KAgBr2 (Cmcm)

KAgBr2 was derived from CsAgBr2 (Cmcm) by replacing Cs by K.

How was it computed?
r2SCAN: meta-GGA DFT (VASP), gave the structure
HSE06@PBE: hybrid DFT (GPAW), at the r2SCAN geometry
PBEsol: plane-wave DFT (VASP), relaxed for itself

Computing times, on virtual CPUs of a shared AMD EPYC server
Method | k-points | One run
r2SCAN (VASP) | 6×5×3 | not given
r2SCAN (GPAW) | 6×5×3 | 19 min on 8 CPUs
PBEsol (VASP) | 6×5×3 | not given
HSE06@PBE (GPAW) | 4×3×2 | 7.2 min on 2 CPUs
One run is the wall time to compute the 8-atom cell from scratch, at fixed geometry with those k-points, plus any analysis of its bands, orbitals and charges, which differs between methods.

The formation energy's elemental references include the Br2 molecule.

Where are the atoms?
The crystal is orthorhombic (Cmcm). Its primitive cell in extended XYZ format, in Å:
8
Lattice="-4.1599 0 0 0 0 -5.7703 -2.08 -9.9502 0" pbc="T T T"
Br -4.16 -1.288 -4.328
Br -2.08 -8.662 -1.443
Br -4.16 -4.119 -1.443
Br -2.08 -5.831 -4.328
Ag -2.08 -5.988 -1.443
Ag -4.16 -3.962 -4.328
K -4.16 -8.455 -4.328
K -2.08 -1.495 -1.443

K has 8 Br at 3.35 to 3.56 Å; Ag has 5 Br at 2.67 to 2.89 Å.

What does the calculation predict?
Property | Method and value
Band gap (eV) | r2SCAN gives 2.29, HSE06@PBE gives 3.02, PBEsol gives 1.66
Formation energy (eV/atom) | r2SCAN gives −1.286, PBEsol gives −1.104
Volume per atom (Å³) | r2SCAN gives 29.86, PBEsol gives 28.88
Harmonic-mean electron mass (m_e) | r2SCAN gives 0.340, PBEsol gives 0.299
Harmonic-mean hole mass (m_e) | r2SCAN gives 1.05, PBEsol gives 0.95

In r2SCAN the gap is indirect; the valence edge is mainly Ag d and Br p; the conduction edge is mainly Ag s and Br s. Local-orbital LDA in the program SIESTA disagrees on the volume per atom, giving 26.26 Å³.

What is known of its stability?
At 0 K, PBEsol finds no imaginary vibration at the zone centre.